Orthorhombic Ta2NbPSe10 from first principles

This crystal was modelled from Ta2NbVO10 (Pmm2; itself made from Ta2O5 by substitution) by replacing V by P, then replacing O by Se.

Structure relaxed by PBEsol in a DFT program. Also run on that structure: r2SCAN. Relaxed separately: the machine-learned potential SevenNet-l3i5.

Computing times, on virtual CPUs of a shared Intel Xeon (Granite Rapids) server
Method | k-points | One run
PBEsol | 7×4×4 | 3.8 min on 2 CPUs
r2SCAN | 7×4×4 | 3.5 min on 2 CPUs
HSE06 | 4×2×3 | 3.5 min on 8 CPUs
SevenNet-l3i5 | n/a | under 1 s on 1 CPU
One run is the wall time to compute the 14-atom cell from scratch, at fixed geometry with those k-points, plus any analysis of its bands, orbitals and charges, which differs between methods.

A machine-learned potential finds that this structure, once disturbed, distorts and gains at least 96 meV per atom. The density of states is a broadened average over interpolated bands, and can be 20% or more from the value at the Fermi level itself. The formation energy's elemental references include orthorhombic P.

The crystal is orthorhombic (Pmm2). Its primitive cell in extended XYZ format, in Å:
14
Lattice="4.7591 0 0 0 9.1237 0 0 0 8.0982" pbc="T T T"
Se 2.38 6.227 0.464
Se 2.38 2.897 0.464
Se 2.38 4.562 4.816
Se 2.38 0 3.538
Se 0 6.512 2.605
Se 0 4.562 6.842
Se 0 1.457 5.774
Se 0 2.611 2.605
Se 0 0 0.928
Se 0 7.666 5.774
P 0 4.562 3.962
Nb 0 0 3.607
Ta 0 6.801 7.955
Ta 0 2.323 7.955

At 0 K, SevenNet-l3i5 finds it unstable, with imaginary vibration at the zone centre (down to 78i cm⁻¹).

Method | Formation energy (eV/atom) | Volume per atom (Å³) | Density of states within 0.4 eV of E_F (states/eV per atom)
PBEsol | −0.200 | 25.12 | 0.49
SevenNet-l3i5 | −0.280 | 26.49 | n/a
r2SCAN | n/a | n/a | 0.43

It has no band gap in PBEsol, and the states at the Fermi level are mainly Se p.